Computed properties of Pb2Mg2SeTe3 (Pmmm)

This crystal was modelled from Pb2Sn2SeTe3 (Pmmm; itself made from PbSnTe2 by substitution) by replacing Sn by Mg.

The DFT code relaxed the cell in r2SCAN, with the DFT code's soft PAW datasets, plane waves to 500 eV, Gaussian smearing of 0.1 eV. A copy was also relaxed with PBEsol and the machine-learned potential MACE-MPA-0.

Computing times, on virtual CPUs of a shared Intel Xeon (Granite Rapids) server
Method | k-points | One run
r2SCAN | 8×6×4 | 3.6 min on 2 CPUs
PBEsol | 8×6×4 | 2.5 min on 1 CPU
MACE-MPA-0 | n/a | under 1 s on 1 CPU
One run is the wall time to compute the 8-atom cell from scratch, at fixed geometry with those k-points, plus any analysis of its bands, orbitals and charges, which differs between methods.

A machine-learned potential finds that this structure, once disturbed, distorts and gains at least 12 meV per atom. The density of states is a broadened average over interpolated bands, and can be 20% or more from the value at the Fermi level itself.

The crystal is orthorhombic (Pmmm). Its primitive cell in JSON:
{"lattice_angstrom": [[4.3526, 0.0, 0.0], [0.0, 6.2572, 0.0], [0.0, 0.0, 8.7198]], "species": ["Se", "Mg", "Mg", "Te", "Te", "Te", "Pb", "Pb"], "fractional": [[0.5, 0.0, 0.5], [0.5, 0.5, 0.5], [0.5, 0.5, 0.0], [0.0, 0.5, 0.7455], [0.0, 0.5, 0.2545], [0.5, 0.0, 0.0], [0.0, 0.0, 0.736], [0.0, 0.0, 0.264]]}

Method | Formation energy (eV/atom) | Volume per atom (Å³) | Bulk modulus (GPa) | Density of states at E_F (states/eV per atom)
r2SCAN | −0.732 | 29.69 | n/a | 0.02
PBEsol | −0.595 | 28.76 | n/a | 0.05
MACE-MPA-0 | −0.617 | 30.12 | 43 | n/a

It has no band gap in r2SCAN.

At 0 K, MACE-MPA-0 finds it unstable, with imaginary vibration at the zone centre (down to 131i cm⁻¹).